Relaxed structures: Sc5SnBi4

In Sc5SnBi4, one Bi atom in 12 was replaced by As, Ag or Pb. All runs used one cell of 30 atoms, in which the atoms and the lattice relaxed.

Sc5SnBi4 (I4/m), relaxed in HSE06:
{"group": "I4/m", "cell": {"a": 9.449, "c": 5.973}, "sites": [["Bi", "8h", 0.0978, 0.6992, 0], ["Sc", "2a", 0, 0, 0], ["Sc", "8h", 0.0991, 0.7053, 0.5], ["Sn", "2b", 0, 0, 0.5]]}

Sc5SnBi4 (I4/m), relaxed in HISS:
{"group": "I4/m", "cell": {"a": 9.443, "c": 5.969}, "sites": [["Bi", "8h", 0.0978, 0.3008, 0], ["Sc", "2a", 0, 0, 0], ["Sc", "8h", 0.099, 0.2947, 0.5], ["Sn", "2b", 0, 0, 0.5]]}

As substituting for Bi in Sc5SnBi4 (I4/m), 1 in 12, relaxed in r2SCAN:
30
Lattice="-0.0012 9.4151 0 9.414 -0.0012 0 4.7076 -4.7081 -8.9268" pbc="T T T"
Sc 11.341 5.637 -6.126
Bi 8.494 -2.832 -5.952
Sc 5.641 -1.928 -5.961
Bi 12.244 -0.928 -5.955
Sc 9.413 0 -5.953
Sc 3.778 1.928 -5.96
Bi 10.335 2.832 -5.955
Sc 7.479 3.77 -5.957
Sn 4.699 4.708 -5.955
Bi 6.586 0.92 -5.9
Sc 2.772 -0.937 -2.97
Sn 9.407 0 -2.971
Bi 3.786 1.876 -2.974
Sc 10.347 2.779 -2.966
Bi 7.537 3.78 -2.971
Sc 4.705 4.709 -2.974
Bi 1.878 5.629 -3.027
Sc 8.484 6.635 -2.967
Bi 5.627 7.54 -2.972
Sc 6.635 0.93 -2.801
Sc 9.243 0.022 0
As 6.582 0.927 0
Sc 3.95 1.905 0
Bi 0.985 2.797 0
Sc 7.467 3.607 0
Sn 4.745 4.765 0
Sc 1.931 5.641 0
Bi 8.455 6.524 0
Sc 5.659 7.655 0
Bi 2.768 8.526 0

As substituting for Bi in Sc5SnBi4 (I4/m), 1 in 12, relaxed in PBEsol:
30
Lattice="-0.0066 9.3069 0 9.2969 -0.0066 0 4.6518 -4.6567 -8.8188" pbc="T T T"
Sc 11.193 5.571 -6.059
Bi 8.387 -2.806 -5.878
Sc 5.573 -1.907 -5.889
Bi 12.094 -0.92 -5.882
Sc 9.296 -0.007 -5.881
Sc 3.725 1.903 -5.888
Bi 10.202 2.792 -5.881
Sc 7.387 3.718 -5.885
Sn 4.64 4.651 -5.881
Bi 6.501 0.904 -5.822
Bi 1.849 5.561 -2.997
Sc 2.742 -0.932 -2.934
Sn 9.291 -0.006 -2.938
Bi 3.735 1.85 -2.94
Sc 10.219 2.743 -2.93
Bi 7.442 3.737 -2.937
Sc 4.644 4.65 -2.938
Sc 8.37 6.553 -2.931
Bi 5.55 7.449 -2.938
Sc 6.548 0.92 -2.76
Sc 9.115 0.007 0
As 6.499 0.911 0
Sc 3.912 1.886 0
Bi 0.988 2.757 0
Sc 7.388 3.537 0
Sn 4.696 4.722 0
Sc 1.901 5.581 0
Bi 8.337 6.428 0
Sc 5.582 7.59 0
Bi 2.717 8.438 0

As substituting for Bi in Sc5SnBi4 (I4/m), 1 in 12, relaxed in HSE06:
30
Lattice="-0.0009 9.3935 0 9.393 -0.0009 0 4.697 -4.6972 -8.9079" pbc="T T T"
Sc 11.317 5.626 -6.112
Bi 8.476 -2.828 -5.939
Sc 5.629 -1.923 -5.949
Bi 12.218 -0.923 -5.942
Sc 9.391 0 -5.941
Bi 6.57 0.916 -5.886
Sc 3.77 1.925 -5.948
Bi 10.311 2.826 -5.941
Sc 7.462 3.759 -5.945
Sn 4.69 4.699 -5.942
Sc 2.766 -0.937 -2.963
Sn 9.387 0.001 -2.966
Bi 3.779 1.869 -2.969
Sc 10.325 2.774 -2.959
Bi 7.521 3.775 -2.966
Sc 4.694 4.697 -2.967
Bi 1.873 5.613 -3.022
Sc 8.466 6.621 -2.96
Bi 5.614 7.523 -2.967
Sc 6.621 0.929 -2.796
Sc 9.222 0.021 0
As 6.565 0.923 0
Sc 3.941 1.904 0
Bi 0.984 2.791 0
Sc 7.452 3.597 0
Sn 4.737 4.757 0
Sc 1.928 5.63 0
Bi 8.436 6.505 0
Sc 5.647 7.638 0
Bi 2.761 8.511 0

As substituting for Bi in Sc5SnBi4 (I4/m), 1 in 12, relaxed in HISS:
30
Lattice="-0.001 9.3885 0 9.3882 -0.001 0 4.6946 -4.6948 -8.9027" pbc="T T T"
Sc 11.312 5.622 -6.106
Bi 8.472 -2.826 -5.936
Sc 5.626 -1.921 -5.945
Bi 12.211 -0.923 -5.94
Sc 9.386 0.001 -5.936
Bi 6.567 0.916 -5.885
Sc 3.77 1.923 -5.944
Bi 10.306 2.824 -5.939
Sc 7.458 3.758 -5.941
Sn 4.687 4.696 -5.939
Sc 2.764 -0.936 -2.962
Sn 9.382 0.001 -2.964
Bi 3.778 1.868 -2.967
Sc 10.32 2.772 -2.958
Bi 7.516 3.772 -2.963
Sc 4.692 4.695 -2.966
Bi 1.873 5.611 -3.017
Sc 8.463 6.617 -2.958
Bi 5.612 7.519 -2.964
Sc 6.618 0.928 -2.797
Sc 9.22 0.024 0
As 6.561 0.923 0
Sc 3.934 1.9 0
Bi 0.978 2.792 0
Sc 7.444 3.602 0
Sn 4.731 4.75 0
Sc 1.926 5.626 0
Bi 8.435 6.507 0
Sc 5.645 7.627 0
Bi 2.763 8.503 0

Ag substituting for Bi in Sc5SnBi4 (I4/m), 1 in 12, relaxed in r2SCAN:
30
Lattice="-0.0014 9.4624 0 9.4518 -0.0014 0 4.7266 -4.7319 -8.9684" pbc="T T T"
Bi 8.544 -2.853 -5.994
Sc 5.65 -1.952 -5.979
Bi 12.29 -0.942 -5.99
Sc 9.456 -0.004 -5.982
Bi 6.603 0.93 -5.992
Sc 3.782 1.959 -5.983
Bi 10.385 2.872 -5.996
Sc 7.511 3.805 -5.982
Sn 4.707 4.741 -5.997
Sc 11.397 5.673 -5.894
Sc 6.672 0.943 -3.074
Sc 2.786 -0.925 -2.986
Sn 9.434 0.009 -2.971
Bi 3.818 1.879 -2.975
Sc 10.376 2.779 -2.989
Bi 7.564 3.79 -2.978
Sc 4.729 4.728 -2.986
Bi 1.876 5.662 -2.976
Sc 8.507 6.689 -2.985
Bi 5.659 7.604 -2.973
Ag 6.606 0.907 0
Sc 3.697 1.968 0
Bi 0.878 2.848 0
Sc 7.518 3.873 0
Sn 4.723 4.672 0
Sc 1.955 5.659 0
Bi 8.534 6.65 0
Sc 5.643 7.393 0
Bi 2.903 8.532 0
Sc 0.091 9.438 0

Ag substituting for Bi in Sc5SnBi4 (I4/m), 1 in 12, relaxed in PBEsol:
30
Lattice="-0.0032 9.3439 0 9.3341 -0.0032 0 4.6687 -4.6736 -8.8583" pbc="T T T"
Bi 8.436 -2.818 -5.915
Sc 5.588 -1.92 -5.91
Bi 12.141 -0.924 -5.911
Sc 9.337 -0.004 -5.915
Bi 6.519 0.917 -5.909
Sc 3.731 1.93 -5.914
Bi 10.254 2.834 -5.917
Sc 7.422 3.749 -5.913
Sn 4.653 4.681 -5.917
Sc 11.252 5.609 -5.853
Sc 6.586 0.938 -3.005
Sc 2.757 -0.921 -2.945
Sn 9.322 0.007 -2.941
Bi 3.768 1.855 -2.943
Sc 10.253 2.75 -2.948
Bi 7.473 3.749 -2.947
Sc 4.669 4.67 -2.943
Bi 1.851 5.59 -2.95
Sc 8.396 6.6 -2.945
Bi 5.585 7.508 -2.941
Ag 6.51 0.883 0
Sc 3.673 1.932 0
Bi 0.877 2.809 0
Sc 7.42 3.782 0
Sn 4.665 4.625 0
Sc 1.926 5.593 0
Bi 8.428 6.544 0
Sc 5.585 7.333 0
Bi 2.853 8.427 0
Sc 0.054 9.322 0

Ag substituting for Bi in Sc5SnBi4 (I4/m), 1 in 12, relaxed in HSE06:
30
Lattice="-0.0043 9.4513 0 9.4349 -0.0043 0 4.7196 -4.7278 -8.9558" pbc="T T T"
Bi 8.533 -2.854 -5.986
Sc 5.644 -1.952 -5.969
Bi 12.271 -0.941 -5.982
Sc 9.438 -0.005 -5.971
Bi 6.588 0.925 -5.992
Sc 3.774 1.957 -5.973
Bi 10.364 2.871 -5.989
Sc 7.493 3.798 -5.973
Sn 4.697 4.735 -5.989
Sc 11.378 5.667 -5.871
Sc 6.662 0.943 -3.085
Sc 2.777 -0.926 -2.983
Sn 9.416 0.007 -2.966
Bi 3.814 1.874 -2.969
Sc 10.359 2.771 -2.987
Bi 7.552 3.786 -2.974
Sc 4.719 4.723 -2.984
Bi 1.869 5.653 -2.964
Sc 8.489 6.68 -2.983
Bi 5.644 7.599 -2.967
Ag 6.589 0.894 0
Sc 3.668 1.965 0
Bi 0.86 2.85 0
Sc 7.501 3.883 0
Sn 4.707 4.651 0
Sc 1.952 5.652 0
Bi 8.524 6.649 0
Sc 5.633 7.358 0
Bi 2.912 8.518 0
Sc 0.109 9.425 0

Ag substituting for Bi in Sc5SnBi4 (I4/m), 1 in 12, relaxed in HISS:
30
Lattice="-0.0029 9.4507 0 9.4332 -0.0029 0 4.718 -4.7268 -8.9541" pbc="T T T"
Bi 8.532 -2.852 -5.987
Sc 5.641 -1.952 -5.966
Bi 12.268 -0.94 -5.982
Sc 9.437 -0.002 -5.967
Bi 6.588 0.926 -5.996
Sc 3.776 1.958 -5.97
Bi 10.363 2.874 -5.99
Sc 7.489 3.801 -5.97
Sn 4.694 4.736 -5.991
Sc 11.376 5.668 -5.861
Sc 6.661 0.944 -3.093
Sc 2.774 -0.923 -2.984
Sn 9.412 0.01 -2.963
Bi 3.814 1.875 -2.967
Sc 10.356 2.772 -2.988
Bi 7.55 3.787 -2.972
Sc 4.719 4.725 -2.987
Bi 1.87 5.653 -2.958
Sc 8.491 6.682 -2.985
Bi 5.645 7.601 -2.964
Ag 6.595 0.888 0
Sc 3.661 1.965 0
Bi 0.854 2.85 0
Sc 7.5 3.895 0
Sn 4.704 4.643 0
Sc 1.952 5.651 0
Bi 8.523 6.658 0
Sc 5.628 7.343 0
Bi 2.92 8.517 0
Sc 0.123 9.424 0

Pb substituting for Bi in Sc5SnBi4 (I4/m), 1 in 12, relaxed in r2SCAN:
30
Lattice="0.0071 9.4627 0 9.4701 0.0071 0 4.7315 -4.7278 -8.9725" pbc="T T T"
Bi 8.539 -2.84 -5.986
Sc 5.669 -1.935 -5.98
Bi 12.312 -0.92 -5.983
Sc 9.466 0.007 -5.981
Bi 6.62 0.933 -5.977
Sc 3.795 1.944 -5.982
Bi 10.399 2.857 -5.985
Sc 7.528 3.799 -5.982
Sn 4.729 4.739 -5.988
Sc 11.405 5.683 -5.976
Sc 2.789 -0.936 -2.991
Sn 9.46 0.012 -2.985
Sc 6.667 0.948 -2.996
Bi 3.808 1.887 -2.986
Sc 10.407 2.8 -2.992
Bi 7.581 3.808 -2.99
Sc 4.735 4.735 -2.991
Bi 1.889 5.661 -2.995
Sc 8.533 6.679 -2.99
Bi 5.667 7.585 -2.987
Pb 6.637 0.93 0
Sc 3.801 1.936 0
Bi 0.94 2.841 0
Sc 7.548 3.793 0
Sn 4.75 4.732 0
Sc 1.949 5.667 0
Bi 8.548 6.623 0
Sc 5.687 7.533 0
Bi 2.862 8.535 0
Sc 0.022 9.459 0

Pb substituting for Bi in Sc5SnBi4 (I4/m), 1 in 12, relaxed in PBEsol:
30
Lattice="0.0165 9.3446 0 9.3652 0.0165 0 4.6744 -4.6641 -8.8685" pbc="T T T"
Bi 8.443 -2.798 -5.916
Sc 5.609 -1.904 -5.911
Bi 12.178 -0.894 -5.913
Sc 9.362 0.017 -5.911
Bi 6.545 0.926 -5.908
Sc 3.748 1.922 -5.913
Bi 10.283 2.835 -5.915
Sc 7.449 3.756 -5.912
Sn 4.681 4.685 -5.918
Sc 11.283 5.628 -5.904
Sc 2.758 -0.924 -2.956
Sn 9.355 0.021 -2.951
Sc 6.592 0.947 -2.965
Bi 3.769 1.866 -2.953
Sc 10.3 2.777 -2.957
Bi 7.504 3.77 -2.956
Sc 4.688 4.681 -2.957
Bi 1.87 5.59 -2.96
Sc 8.439 6.603 -2.955
Bi 5.609 7.499 -2.953
Pb 6.561 0.924 0
Sc 3.753 1.916 0
Bi 0.931 2.808 0
Sc 7.473 3.753 0
Sn 4.704 4.676 0
Sc 1.933 5.602 0
Bi 8.463 6.547 0
Sc 5.634 7.44 0
Bi 2.842 8.433 0
Sc 0.036 9.339 0

Pb substituting for Bi in Sc5SnBi4 (I4/m), 1 in 12, relaxed in HSE06:
30
Lattice="0.0153 9.4381 0 9.4585 0.0153 0 4.7216 -4.7114 -8.9544" pbc="T T T"
Bi 8.529 -2.826 -5.976
Sc 5.661 -1.925 -5.967
Bi 12.296 -0.906 -5.971
Sc 9.454 0.016 -5.97
Bi 6.611 0.935 -5.966
Sc 3.79 1.942 -5.969
Bi 10.386 2.86 -5.974
Sc 7.521 3.796 -5.97
Sn 4.725 4.732 -5.977
Sc 11.396 5.678 -5.957
Sc 2.784 -0.931 -2.985
Sn 9.447 0.02 -2.977
Sc 6.659 0.951 -2.998
Bi 3.807 1.885 -2.978
Sc 10.398 2.801 -2.987
Bi 7.575 3.806 -2.984
Sc 4.732 4.727 -2.984
Bi 1.89 5.646 -2.988
Sc 8.527 6.669 -2.985
Bi 5.664 7.571 -2.98
Pb 6.633 0.933 0
Sc 3.791 1.935 0
Bi 0.938 2.836 0
Sc 7.544 3.796 0
Sn 4.749 4.722 0
Sc 1.952 5.652 0
Bi 8.546 6.615 0
Sc 5.687 7.514 0
Bi 2.869 8.515 0
Sc 0.039 9.433 0

Pb substituting for Bi in Sc5SnBi4 (I4/m), 1 in 12, relaxed in HISS:
30
Lattice="0.0158 9.4327 0 9.4538 0.0158 0 4.719 -4.7084 -8.9494" pbc="T T T"
Bi 8.525 -2.823 -5.974
Sc 5.656 -1.923 -5.964
Bi 12.288 -0.904 -5.967
Sc 9.448 0.017 -5.969
Bi 6.609 0.935 -5.963
Sc 3.79 1.941 -5.966
Bi 10.382 2.858 -5.971
Sc 7.519 3.795 -5.968
Sn 4.723 4.73 -5.975
Sc 11.39 5.674 -5.952
Sc 2.784 -0.929 -2.982
Sn 9.442 0.021 -2.974
Sc 6.655 0.95 -2.998
Bi 3.806 1.885 -2.976
Sc 10.391 2.801 -2.985
Bi 7.569 3.804 -2.982
Sc 4.729 4.725 -2.98
Bi 1.89 5.643 -2.986
Sc 8.525 6.666 -2.984
Bi 5.663 7.566 -2.978
Pb 6.633 0.932 0
Sc 3.79 1.933 0
Bi 0.937 2.833 0
Sc 7.539 3.795 0
Sn 4.746 4.719 0
Sc 1.951 5.647 0
Bi 8.542 6.613 0
Sc 5.685 7.511 0
Bi 2.868 8.51 0
Sc 0.042 9.429 0
